HfInN2 (P4/mmm)

This crystal was built from HfN (Fm-3m) by making a 1 + 1 superlattice of Hf and In (001) planes.

We optimised the atoms and lattice with plane-wave r2SCAN in our DFT code, keeping the symmetry. We then ran RPA@r2SCAN (VASP) on the result. For comparison we relaxed it with PBEsol (our DFT code) and the machine-learned potential PET-OMat-S.

Computing times, on virtual CPUs of a shared AMD EPYC server
Method | k-points | One run
r2SCAN (our DFT code) | 12×12×9 | 42 s on 1 CPU
r2SCAN (GPAW) | 12×12×9 | not given
PBEsol (our DFT code) | 12×12×9 | 22 s on 1 CPU
SCAN (VASP) | 12×12×9 | not given
TASK (VASP) | 12×12×9 | not given
HSE06 (our DFT code) | 11×11×9 | 2.4 min on 6 CPUs
RPA@r2SCAN (VASP) | n/a | not given
PET-OMat-S | n/a | under 1 s on 1 CPU
One run is the wall time to compute the 4-atom cell from scratch, at fixed geometry with those k-points, plus any analysis of its bands, orbitals and charges, which differs between methods. The RPA's time for a cell covers about twenty starts of its program, on the primitive cell and several k-meshes, which count as one run.

The RPA's numerical error is about 5 meV per atom in a crystal with a clear gap and 15 in one without, or at times three times that, so it doesn't resolve smaller differences. The density of states is a broadened average over interpolated bands, and can be 20% or more from the value at the Fermi level itself.

The crystal is tetragonal (P4/mmm). Its primitive cell in JSON:
{"lattice_angstrom": [[3.2555, 0.0, 0.0], [0.0, 3.2555, 0.0], [0.0, 0.0, 4.6866]], "species": ["N", "N", "In", "Hf"], "fractional": [[0.5, 0.5, 0.0], [0.0, 0.0, 0.5], [0.0, 0.0, 0.0], [0.5, 0.5, 0.5]]}

At 0 K, PBEsol finds no imaginary vibration at the zone centre.

Property | Method and value
Formation energy (eV/atom) | r2SCAN gives −0.711, PBEsol gives −0.658, RPA@r2SCAN gives −0.634, PET-OMat-S gives −0.596
Volume per atom (Å³) | r2SCAN gives 12.42, PBEsol gives 12.28, PET-OMat-S gives 12.62
Bulk modulus (GPa) | PBEsol gives 204, PET-OMat-S gives 186
Density of states within 0.4 eV of E_F (states/eV per atom) | r2SCAN gives 0.27, PBEsol gives 0.27

It has no band gap in r2SCAN, and the states at the Fermi level are mainly Hf d. It has none in HSE06 either.